Relaxed structures: SbTaO4

In SbTaO4, every Sb atom was replaced by As or Bi. Each began in the structure of SbTaO4, and the atoms and the lattice relaxed within its symmetry.

AsTaO4 (Pmn21), unstable to distortion according to a learned potential, relaxed in PBEsol (VASP):
{"group": "Pmn2_1", "cell": {"a": 3.113, "b": 10.72, "c": 4.569}, "sites": [["As", "2a", 0, 0.4022, 0.0368], ["O", "2a", 0, 0.0371, 0.1945], ["O", "2a", 0, 0.1752, 0.7435], ["O", "2a", 0, 0.4732, 0.3942], ["O", "2a", 0, 0.7239, 0.6687], ["Ta", "2a", 0, 0.8792, 0.4622]]}

BiTaO4 (Pmn21), unstable to distortion according to a learned potential, relaxed in PBEsol (VASP):
{"group": "Pmn2_1", "cell": {"a": 3.212, "b": 11.419, "c": 4.565}, "sites": [["Bi", "2a", 0, 0.3913, 0.968], ["O", "2a", 0, 0.0343, 0.2052], ["O", "2a", 0, 0.162, 0.7607], ["O", "2a", 0, 0.469, 0.4158], ["O", "2a", 0, 0.7427, 0.6728], ["Ta", "2a", 0, 0.8882, 0.4775]]}

AsTaO4 (Pmn21), held on the lattice of SbTaO4, relaxed in PBEsol (VASP):
{"group": "Pmn2_1", "cell": {"a": 3.164, "b": 11.201, "c": 4.632}, "sites": [["As", "2a", 0, 0.4006, 0.0314], ["O", "2a", 0, 0.0378, 0.2151], ["O", "2a", 0, 0.162, 0.7616], ["O", "2a", 0, 0.4754, 0.3674], ["O", "2a", 0, 0.7258, 0.6476], ["Ta", "2a", 0, 0.8835, 0.4769]]}
